Computed properties of Pb4S3Se (Imma)

Pb4S3Se was built from Pb4S3Se (P4/mmm; itself made from PbS by substitution) by rearranging the S and Se atoms into a pattern of space group Imma.

Method
Structure relaxed by PBEsol in the program Quantum ESPRESSO. Also run on that structure: the hybrid HSE06 (VASP) and SCAN (VASP). Relaxed separately: the machine-learned potential SevenNet-0.

Computing times, on virtual CPUs of a shared server
Method | k-points | One run
PBEsol (Quantum ESPRESSO) | 5×5×5 | 5.5 min on 8 CPUs
SCAN (VASP) | 5×5×5 | not given
HSE06 (VASP) | 3×3×3 | not given
SevenNet-0 | n/a | under 1 s on 1 CPU
One run is the wall time to compute the 16-atom cell from scratch, at fixed geometry with those k-points, plus any analysis of its bands, orbitals and charges, which differs between methods.

Spin-orbit coupling is left out of the properties listed below, though the crystal holds Pb. The formation energy's elemental references include the S8 molecule.

Structure
The crystal is orthorhombic (Imma). Its primitive cell in extended XYZ format, in Å:
16
Lattice="-4.2074 4.2074 0 -4.2075 -4.2075 0 4.2074 0.0001 11.8987" pbc="T T T"
S 0 0 3.032
S -4.207 0 2.972
S -2.104 -2.104 5.928
S -2.104 2.104 5.988
S 0 0 8.932
S -2.104 -2.104 0.028
Se -4.207 0 8.939
Se -2.104 2.104 0.022
Pb 0 0 0.103
Pb 0 0 11.891
Pb -2.104 -2.104 2.97
Pb -2.104 2.104 3.068
Pb 0 0 5.99
Pb -4.207 0 5.892
Pb -2.104 -2.104 8.858
Pb -2.104 2.104 8.968

Properties
Property | PBEsol | HSE06 | SevenNet-0 | SCAN
Band gap (eV) | 0.17 | 0.71 | n/a | 0.48
Formation energy (eV/atom) | −0.553 | n/a | −0.546 | n/a
Volume per atom (Å³) | 26.33 | n/a | 27.86 | n/a

The PBEsol gap is so narrow that the bands may be crossed or inverted.

Stability
At 0 K, SevenNet-0 finds it unstable, with imaginary vibration at the zone centre (down to 27i cm⁻¹).